Relaxed structures: In2GaAlS6

Hydrostatic pressure was applied to In2GaAlS6. The atoms and the lattice relaxed at each pressure.

In2GaAlS6 (P-6m2), at 4 GPa, relaxed in PBEsol (VASP):
{"group": "P-6m2", "cell": {"a": 3.89, "c": 15.084}, "sites": [["Al", "1a", 0, 0, 0], ["Ga", "1d", "1/3", "2/3", 0.5], ["In", "2i", "2/3", "1/3", 0.2485], ["S", "1e", "2/3", "1/3", 0], ["S", "1f", "2/3", "1/3", 0.5], ["S", "2g", 0, 0, 0.159], ["S", "2h", "1/3", "2/3", 0.3372]]}
